Relaxed structures: Ce2Pd2Cd

The outermost plane of Ce on both faces of a (100) film of Ce2Pd2Cd was replaced by La, Nd or Er. The film has 15 atoms in its cell. They relaxed, at the in-plane lattice that an earlier step gave it.

A (100) film of Ce2Pd2Cd, about 12 Å thick, spin-polarized, relaxed in PBEsol:
15
Lattice="7.6716 0 0 0 3.7639 0 0 0 23.3193" pbc="T T F"
Ce 6.54 0 6.62
Pd 1.111 1.882 6.951
Cd 3.861 1.882 7.834
Pd 6.652 1.882 8.793
Ce 1.348 0 9.151
Ce 5.163 0 10.329
Pd 2.829 1.882 10.662
Cd 0 1.882 11.66
Pd 4.843 1.882 12.657
Ce 2.508 0 12.99
Ce 6.323 0 14.169
Pd 1.02 1.882 14.526
Cd 3.81 1.882 15.485
Pd 6.561 1.882 16.368
Ce 1.132 0 16.7

A (100) film of Ce2Pd2Cd, about 12 Å thick, with La for the outermost Ce, spin-polarized, relaxed in PBEsol:
15
Lattice="7.6716 0 0 0 3.7639 0 0 0 23.0774" pbc="T T F"
La 6.508 0 6.427
Pd 1.129 1.882 6.837
Cd 3.847 1.882 7.728
Pd 6.651 1.882 8.66
Ce 1.331 0 9.033
Ce 5.17 0 10.214
Pd 2.828 1.882 10.54
Cd 0 1.882 11.539
Pd 4.843 1.882 12.537
Ce 2.501 0 12.863
Ce 6.341 0 14.045
Pd 1.021 1.882 14.417
Cd 3.825 1.882 15.35
Pd 6.543 1.882 16.24
La 1.164 0 16.651
